PbBe3O4 (P-62c)

PbBe3O4 was modelled from SrBe3O4 (P-62c) by replacing Sr by Ba, then replacing Ba by Pb.

We optimised the atoms and lattice with plane-wave PBE in our DFT code, keeping the symmetry. We then ran the hybrid PBE0@PBE (GPAW) on the result. For comparison we relaxed it with the machine-learned potential MACE-MPA-0.

Computing times, on virtual CPUs of a shared Intel Xeon (Granite Rapids) server
Method | k-points | One run
PBE (our DFT code) | 6×6×3 | 17 s on 1 CPU
r2SCAN (VASP) | 6×6×3 | not given
PBE0@PBE (GPAW) | 3×3×2 | not given
MACE-MPA-0 | n/a | under 1 s on 1 CPU
One run is the wall time to compute the 16-atom cell from scratch, at fixed geometry with those k-points, plus any analysis of its bands, orbitals and charges, which differs between methods.

The PBE0@PBE k-mesh misses a band edge, which was reached by a step of 0.17 eV along the PBE bands. Spin-orbit coupling is left out of the properties listed below, though the crystal holds Pb. In PBE, the conduction edge lies off the points of symmetry and was only roughly located, which at times puts the electron mass 10% or more off.

Property | PBE | PBE0@PBE | MACE-MPA-0
Band gap (eV) | 3.40 | 5.21 | n/a
Formation energy (eV/atom) | −2.231 | n/a | −2.369
Volume per atom (Å³) | 10.61 | n/a | 10.73
Bulk modulus (GPa) | 138 | n/a | 130
Harmonic-mean electron mass (m_e) | 1.577 | n/a | n/a
Shear modulus (GPa) | 66 | n/a | 62

In PBE the gap is indirect; the valence edge is mainly O p and Pb s; the conduction edge is mainly Pb p and O p.

At 0 K, PBE finds no imaginary vibration at the zone centre.

The crystal is hexagonal (P-62c). Its primitive cell in POSCAR format:
PbBe3O4
1.0
4.6374 0 0
-2.3187 4.0161 0
0 0 9.1176
Be O Pb
6 8 2
Direct
0 0 0
0 0 0.5
0.3333 0.6667 0.5698
0.3333 0.6667 0.9302
0.6667 0.3333 0.4302
0.6667 0.3333 0.0698
0.6662 0 0.5
0.3338 0.3338 0
0.6667 0.3333 0.25
0.3333 0.6667 0.75
0.6662 0 0
0.3338 0.3338 0.5
0 0.6662 0.5
0 0.6662 0
0.6667 0.3333 0.75
0.3333 0.6667 0.25